Computed properties of ScZrIrAg (F-43m)

The starting structure is a calculated one from the Alexandria database (agm001350558).

r2SCAN: meta-GGA DFT (our DFT code), gave the structure
HSE06: hybrid DFT (our DFT code), at the r2SCAN geometry
PBEsol: plane-wave DFT (our DFT code), relaxed for itself
PET-MAD-S 1.6: machine-learned potential, relaxed for itself

Computing times, on virtual CPUs of a shared AMD EPYC server
Method | k-points | One run
r2SCAN (our DFT code) | 10×10×10 | 26 s on 1 CPU
r2SCAN (VASP) | 10×10×10 | not given
PBEsol (our DFT code) | 10×10×10 | 18 s on 1 CPU
r2SCAN+SOC (our DFT code) | 10×10×10 | 51 s on 1 CPU
HSE06 (our DFT code) | 10×10×10 | 31 s on 8 CPUs
PET-MAD-S 1.6 | n/a | under 1 s on 1 CPU
One run is the wall time to compute the 4-atom cell from scratch, at fixed geometry with those k-points, plus any analysis of its bands, orbitals and charges, which differs between methods.

The Fermi velocity is from interpolated bands, which at times puts it 10 to 20% too low. HSE06 tends to make a metal's bands too wide and its moments too large, so a GGA is often nearer to measurement. The density of states is a broadened average over interpolated bands, and can be 20% or more from the value at the Fermi level itself.

data_ScZrIrAg
_symmetry_space_group_name_H-M 'F-43m'
_symmetry_Int_Tables_number 216
_cell_length_a 6.657
_cell_length_b 6.657
_cell_length_c 6.657
_cell_angle_alpha 90
_cell_angle_beta 90
_cell_angle_gamma 90
loop_
_atom_site_label
_atom_site_fract_x
_atom_site_fract_y
_atom_site_fract_z
Sc1 0 0 0
Zr1 0 0 0.5
Ag1 0.25 0.25 0.75
Ir1 0.25 0.25 0.25

Formation energy (eV/atom): r2SCAN gives −0.593, PBEsol gives −0.544, PET-MAD-S 1.6 gives −0.568
Volume per atom (Å³): r2SCAN gives 18.43, PBEsol gives 17.96, PET-MAD-S 1.6 gives 18.41
Bulk modulus (GPa): PBEsol gives 150, PET-MAD-S 1.6 gives 133
Density of states at E_F (states/eV per atom): r2SCAN gives 0.76, HSE06 gives 0.65, PBEsol gives 0.80
Shear modulus (GPa): PBEsol gives 36, PET-MAD-S 1.6 gives 37
Debye temperature from elasticity (K): PBEsol gives 241, PET-MAD-S 1.6 gives 247
Highest phonon at Γ (cm⁻¹): PBEsol gives 230, PET-MAD-S 1.6 gives 224
Mean Fermi velocity (10⁵ m/s): r2SCAN gives 3.5, HSE06 gives 3.7, PBEsol gives 3.5

It has no band gap in r2SCAN. It has none in HSE06 either.

At 0 K, PBEsol finds no imaginary vibration at the zone centre.